Computed properties of ZrTe2S (P21/m)

ZrTe2S was built from ZrS3 (P21/m) by replacing 66.7% of the S by Te in an ordered pattern.

How was it computed?
VASP relaxed the cell in r2SCAN+D3(BJ), with PBE PAW potentials (S, Zr_sv, Te), a 450 eV cutoff, Gaussian smearing of 0.1 eV. That geometry also served for the hybrid HSE06+D3(BJ) (VASP). A copy was also relaxed with rev-vdW-DF2 (VASP).

Computing times, on virtual CPUs of a shared Intel Xeon server
Method | k-points | One run
r2SCAN+D3(BJ) (VASP) | 8×10×4 | not given
r2SCAN+D3(BJ) (GPAW) | 8×10×4 | 6.6 min on 8 CPUs
rev-vdW-DF2 (VASP) | 8×10×4 | not given
LAK (VASP) | 8×10×4 | not given
rMS-RPBEl (VASP) | 8×10×4 | not given
MN12-SX (VASP) | 4×6×3 | not given
HSE06+D3(BJ) (VASP) | 8×10×4 | not given
One run is the wall time to compute the 8-atom cell from scratch, at fixed geometry with those k-points, plus any analysis of its bands, orbitals and charges, which differs between methods. HSE06+D3(BJ) (VASP) takes its exact exchange from every second k-point along each axis.

The formation energy's elemental references include the S8 molecule. HSE06+D3(BJ) tends to make a metal's bands too wide and its moments too large, so a GGA is often nearer to measurement. The density of states is a broadened average over interpolated bands, and can be 20% or more from the value at the Fermi level itself.

What does the calculation predict?
Method | Formation energy (eV/atom) | Volume per atom (Å³) | Density of states within 0.4 eV of E_F (states/eV per atom)
r2SCAN+D3(BJ) | −1.022 | 25.77 | 0.21
HSE06+D3(BJ) | n/a | n/a | 0.16
rev-vdW-DF2 | −0.931 | 25.66 | 0.24

It has no band gap in r2SCAN+D3(BJ), and the states at the Fermi level are mainly Te p. It has none in HSE06+D3(BJ) either.

What is known of its stability?
Its r2SCAN+D3(BJ) energy of mixing from ZrS3 and ZrTe3 in the P21/m structure is +44 meV/atom.

Where are the atoms?
The crystal is monoclinic (P21/m). Its primitive cell in POSCAR format:
ZrTe2S
1.0
5.4411 0 -0.2049
0 3.8302 0
-1.595 0 9.9512
S Te Zr
2 4 2
Direct
0.0845 0.75 0.8141
0.9155 0.25 0.1859
0.6174 0.75 0.8538
0.3826 0.25 0.1462
0.7283 0.75 0.4474
0.2717 0.25 0.5526
0.18 0.75 0.3173
0.82 0.25 0.6827